Relaxed structures: Ta2NbRu2Cu

Films of Ta2NbRu2Cu with (110) faces were cut to different thicknesses. Each has the bulk's composition, and bare surfaces. The in-plane lattice was held at the bulk's, and all atoms relaxed.

Ta2NbRu2Cu (P4mm), relaxed in r2SCAN:
{"group": "P4mm", "cell": {"a": 3.046, "c": 10.07}, "sites": [["Cu", "1a", 0, 0, 0.9961], ["Nb", "1b", 0.5, 0.5, 0.1667], ["Ru", "1a", 0, 0, 0.3467], ["Ru", "1a", 0, 0, 0.6579], ["Ta", "1b", 0.5, 0.5, 0.5004], ["Ta", "1b", 0.5, 0.5, 0.8322]]}

The (110) surface of Ta2NbRu2Cu (P4mm), 4.3 Å film, relaxed in r2SCAN:
12
Lattice="10.0693 0 0 0 4.3083 0 0 0 15.1374" pbc="T T F"
Ta 1.941 0 6.448
Ta 5.012 0 6.406
Ru 3.363 2.154 6.612
Ru 6.451 2.154 6.612
Nb 8.188 0 6.662
Cu 0.219 2.154 6.831
Cu 0.219 0 8.307
Ru 3.363 0 8.525
Ru 6.451 0 8.525
Nb 8.188 2.154 8.475
Ta 1.941 2.154 8.689
Ta 5.012 2.154 8.731

The (110) surface of Ta2NbRu2Cu (P4mm), 4.3 Å film, relaxed in PBEsol:
12
Lattice="10.057 0 0 0 4.275 0 0 0 15.1374" pbc="T T F"
Ta 5.008 0 6.406
Ta 1.936 0 6.46
Ru 3.373 2.137 6.612
Ru 6.442 2.137 6.617
Nb 8.182 0 6.668
Cu 0.201 2.137 6.828
Cu 0.201 0 8.309
Ru 3.373 0 8.525
Ru 6.442 0 8.521
Nb 8.182 2.137 8.469
Ta 1.936 2.137 8.677
Ta 5.008 2.137 8.731

The (110) surface of Ta2NbRu2Cu (P4mm), 6.4 Å film, relaxed in r2SCAN:
18
Lattice="10.0693 0 0 0 4.3083 0 0 0 17.2748" pbc="T T F"
Ta 5.045 0 6.298
Ta 1.943 0 6.424
Ru 3.389 2.154 6.57
Ru 6.536 2.154 6.619
Cu 0.162 2.154 6.659
Nb 8.244 0 6.773
Cu 0.148 0 8.637
Ru 3.308 0 8.637
Ru 6.365 0 8.637
Ta 1.721 2.154 8.637
Ta 4.972 2.154 8.637
Nb 8.369 2.154 8.637
Nb 8.244 0 10.502
Cu 0.162 2.154 10.616
Ru 3.389 2.154 10.705
Ru 6.536 2.154 10.656
Ta 1.943 0 10.851
Ta 5.045 0 10.977

The (110) surface of Ta2NbRu2Cu (P4mm), 6.4 Å film, relaxed in PBEsol:
18
Lattice="10.057 0 0 0 4.275 0 0 0 17.2748" pbc="T T F"
Ta 5.036 0 6.304
Ta 1.946 0 6.513
Ru 3.427 2.137 6.575
Ru 6.55 2.137 6.617
Nb 8.201 0 6.746
Cu 0.11 2.137 6.694
Cu 0.05 0 8.637
Ru 3.388 0 8.637
Ru 6.402 0 8.637
Ta 1.727 2.137 8.637
Ta 4.983 2.137 8.637
Nb 8.338 2.137 8.637
Nb 8.201 0 10.528
Cu 0.11 2.137 10.581
Ru 3.427 2.137 10.7
Ru 6.55 2.137 10.658
Ta 1.946 0 10.762
Ta 5.036 0 10.971

The (110) surface of Ta2NbRu2Cu (P4mm), 8.5 Å film, relaxed in r2SCAN:
24
Lattice="10.0693 0 0 0 4.3083 0 0 0 19.4122" pbc="T T F"
Ta 5.077 0 6.27
Ta 1.96 0 6.367
Ru 3.404 2.154 6.532
Ru 6.585 2.154 6.637
Cu 0.044 2.154 6.679
Nb 8.224 0 6.836
Cu 0.21 0 8.516
Ru 3.313 0 8.594
Ru 6.402 0 8.636
Ta 1.724 2.154 8.555
Ta 4.971 2.154 8.554
Nb 8.433 2.154 8.797
Nb 8.433 0 10.615
Ru 3.313 2.154 10.818
Ru 6.402 2.154 10.776
Ta 1.724 0 10.857
Ta 4.971 0 10.858
Cu 0.21 2.154 10.896
Nb 8.224 2.154 12.576
Cu 0.044 0 12.733
Ru 6.585 0 12.775
Ru 3.404 0 12.88
Ta 1.96 2.154 13.045
Ta 5.077 2.154 13.143

The (110) surface of Ta2NbRu2Cu (P4mm), 8.5 Å film, relaxed in PBEsol:
24
Lattice="10.057 0 0 0 4.275 0 0 0 19.4122" pbc="T T F"
Ta 5.061 0 6.288
Ta 1.964 0 6.441
Ru 3.433 2.137 6.538
Ru 6.587 2.137 6.64
Cu 0.026 2.137 6.721
Nb 8.194 0 6.833
Cu 0.143 0 8.523
Ru 3.351 0 8.608
Ru 6.419 0 8.644
Ta 1.734 2.137 8.583
Ta 4.972 2.137 8.562
Nb 8.4 2.137 8.793
Nb 8.4 0 10.619
Ta 1.734 0 10.829
Ru 3.351 2.137 10.804
Ru 6.419 2.137 10.768
Ta 4.972 0 10.85
Cu 0.143 2.137 10.889
Nb 8.194 2.137 12.579
Cu 0.026 0 12.691
Ru 6.587 0 12.772
Ru 3.433 0 12.874
Ta 1.964 2.137 12.972
Ta 5.061 2.137 13.124
